Relaxed structures: BaBi4O6Br2

In BaBi4O6Br2, every Ba atom was replaced by Ca or Sr. Each began in the structure of BaBi4O6Br2, and the atoms and the lattice relaxed within its symmetry.

BaBi4O6Br2 (I4/mmm), relaxed in r2SCAN+D3(BJ) (our DFT code):
{"group": "I4/mmm", "cell": {"a": 3.965, "c": 32.473}, "sites": [["Ba", "2a", 0, 0, 0], ["Bi", "4e", 0, 0, 0.2877], ["Bi", "4e", 0, 0, 0.4149], ["Br", "4e", 0, 0, 0.1646], ["O", "4d", 0, 0.5, 0.25], ["O", "8g", 0, 0.5, 0.0566]]}

BaBi4O6Br2 (I4/mmm), relaxed in rVV10 (our DFT code):
{"group": "I4/mmm", "cell": {"a": 4.044, "c": 32.56}, "sites": [["Ba", "2a", 0, 0, 0], ["Bi", "4e", 0, 0, 0.2881], ["Bi", "4e", 0, 0, 0.4146], ["Br", "4e", 0, 0, 0.1629], ["O", "4d", 0, 0.5, 0.25], ["O", "8g", 0, 0.5, 0.0564]]}

BaBi4O6Br2 (I4/mmm), relaxed in BEEF-vdW (VASP):
{"group": "I4/mmm", "cell": {"a": 4.047, "c": 35.086}, "sites": [["Ba", "2a", 0, 0, 0], ["Bi", "4e", 0, 0, 0.2851], ["Bi", "4e", 0, 0, 0.4204], ["Br", "4e", 0, 0, 0.1683], ["O", "4d", 0, 0.5, 0.25], ["O", "8g", 0, 0.5, 0.0528]]}

BaBi4O6Br2 (I4/mmm), relaxed in HSE06+D3(BJ) (our DFT code):
{"group": "I4/mmm", "cell": {"a": 3.927, "c": 31.442}, "sites": [["Ba", "2a", 0, 0, 0], ["Bi", "4e", 0, 0, 0.2889], ["Bi", "4e", 0, 0, 0.4131], ["Br", "4e", 0, 0, 0.1634], ["O", "4d", 0, 0.5, 0.25], ["O", "8g", 0, 0.5, 0.058]]}

CaBi4O6Br2 (I4/mmm), relaxed in rVV10 (our DFT code):
{"group": "I4/mmm", "cell": {"a": 3.979, "c": 31.625}, "sites": [["Bi", "4e", 0, 0, 0.29], ["Bi", "4e", 0, 0, 0.4225], ["Br", "4e", 0, 0, 0.1588], ["Ca", "2a", 0, 0, 0], ["O", "4d", 0, 0.5, 0.25], ["O", "8g", 0, 0.5, 0.0465]]}

CaBi4O6Br2 (I4/mmm), relaxed in BEEF-vdW (VASP):
{"group": "I4/mmm", "cell": {"a": 3.98, "c": 34.303}, "sites": [["Bi", "4e", 0, 0, 0.2867], ["Bi", "4e", 0, 0, 0.4278], ["Br", "4e", 0, 0, 0.1651], ["Ca", "2a", 0, 0, 0], ["O", "4d", 0, 0.5, 0.25], ["O", "8g", 0, 0.5, 0.0438]]}

CaBi4O6Br2 (I4/mmm), relaxed in HSE06+D3(BJ) (our DFT code):
{"group": "I4/mmm", "cell": {"a": 3.873, "c": 30.455}, "sites": [["Bi", "4e", 0, 0, 0.2908], ["Bi", "4e", 0, 0, 0.4212], ["Br", "4e", 0, 0, 0.1591], ["Ca", "2a", 0, 0, 0], ["O", "4d", 0, 0.5, 0.25], ["O", "8g", 0, 0.5, 0.0481]]}

SrBi4O6Br2 (I4/mmm), relaxed in rVV10 (our DFT code):
{"group": "I4/mmm", "cell": {"a": 4.015, "c": 31.955}, "sites": [["Bi", "4e", 0, 0, 0.2892], ["Bi", "4e", 0, 0, 0.419], ["Br", "4e", 0, 0, 0.1607], ["O", "4d", 0, 0.5, 0.25], ["O", "8g", 0, 0.5, 0.0509], ["Sr", "2a", 0, 0, 0]]}

SrBi4O6Br2 (I4/mmm), relaxed in BEEF-vdW (VASP):
{"group": "I4/mmm", "cell": {"a": 4.018, "c": 34.516}, "sites": [["Bi", "4e", 0, 0, 0.2861], ["Bi", "4e", 0, 0, 0.4243], ["Br", "4e", 0, 0, 0.1664], ["O", "4d", 0, 0.5, 0.25], ["O", "8g", 0, 0.5, 0.048], ["Sr", "2a", 0, 0, 0]]}

SrBi4O6Br2 (I4/mmm), relaxed in HSE06+D3(BJ) (our DFT code):
{"group": "I4/mmm", "cell": {"a": 3.905, "c": 30.805}, "sites": [["Bi", "4e", 0, 0, 0.29], ["Bi", "4e", 0, 0, 0.4176], ["Br", "4e", 0, 0, 0.161], ["O", "4d", 0, 0.5, 0.25], ["O", "8g", 0, 0.5, 0.0525], ["Sr", "2a", 0, 0, 0]]}
